Relaxed structures: Zr2TiSnS8

One point defect at a time was put into Zr2TiSnS8: S vacancy (next to 1 Sn and 2 Zr); Sn-on-S antisite (next to 1 Sn and 2 Zr). The perfect cell has 24 atoms. Its lattice was held, and the atoms relaxed.

Zr2TiSnS8 (C2/m), relaxed in PBE (VASP):
{"group": "C2/m", "cell": {"a": 12.406, "b": 7.396, "c": 7.278, "beta": 123.23}, "sites": [["S", "4i", 0.2379, 0.5, 0.7334], ["S", "4i", 0.2487, 0, 0.7463], ["S", "8j", 0.0017, 0.2626, 0.2647], ["Sn", "2b", 0, 0.5, 0], ["Ti", "2d", 0, 0.5, 0.5], ["Zr", "4f", 0.25, 0.25, 0.5]]}

A neutral S vacancy (next to 1 Sn and 2 Zr) in Zr2TiSnS8 (C2/m), 24-atom cell, relaxed in PBE (VASP):
23
Lattice="0 -7.3958 0 6.4786 3.6979 -0.021 4.2791 0 11.6449" pbc="T T T"
Zr 3.283 -1.833 0.029
Zr 3.283 1.833 0.029
S 2.306 -3.698 1.45
S 5.457 -1.719 1.468
S 2.362 0 1.546
S 5.457 1.719 1.468
Ti 4.508 0 2.966
S 3.53 -5.527 4.154
S 3.53 -1.869 4.154
S 6.329 0 4.558
Sn 8.419 -3.698 5.395
Zr 5.12 -5.69 6.075
Zr 5.12 -1.705 6.075
S 4.306 -3.698 7.303
S 7.309 -1.946 7.258
S 3.89 0 7.318
S 7.309 1.946 7.258
Ti 6.598 -3.698 8.709
S 5.486 -5.434 10.121
S 8.518 -3.698 10.097
S 5.486 -1.962 10.121
S 8.568 0 10.171
Sn 4.335 -3.698 11.585

A neutral Sn-on-S antisite (next to 1 Sn and 2 Zr) in Zr2TiSnS8 (C2/m), 24-atom cell, spin-polarized, relaxed in PBE (VASP):
24
Lattice="0 -7.3958 0 6.4786 3.6979 -0.021 4.2791 0 11.6449" pbc="T T T"
S 2.392 -3.698 1.486
S 5.453 -1.742 1.571
S 2.388 0 1.583
S 5.453 1.742 1.571
Ti 4.41 0 2.995
Sn 5.418 -3.698 3.334
S 3.514 -5.461 4.258
S 3.514 -1.934 4.258
S 6.325 0 4.565
Sn 8.247 -3.698 5.472
Zr 5.184 -5.697 6.13
Zr 5.184 -1.698 6.13
S 7.416 -1.955 7.262
S 7.416 1.955 7.262
S 4.405 -3.698 7.424
S 4.028 0 7.402
Ti 6.613 -3.698 8.727
S 5.586 -5.499 10.122
S 8.581 -3.698 10.139
S 5.586 -1.897 10.122
S 8.686 0 10.272
Sn 4.53 -3.698 11.61
Zr 7.591 -1.84 11.63
Zr 7.591 1.84 11.63
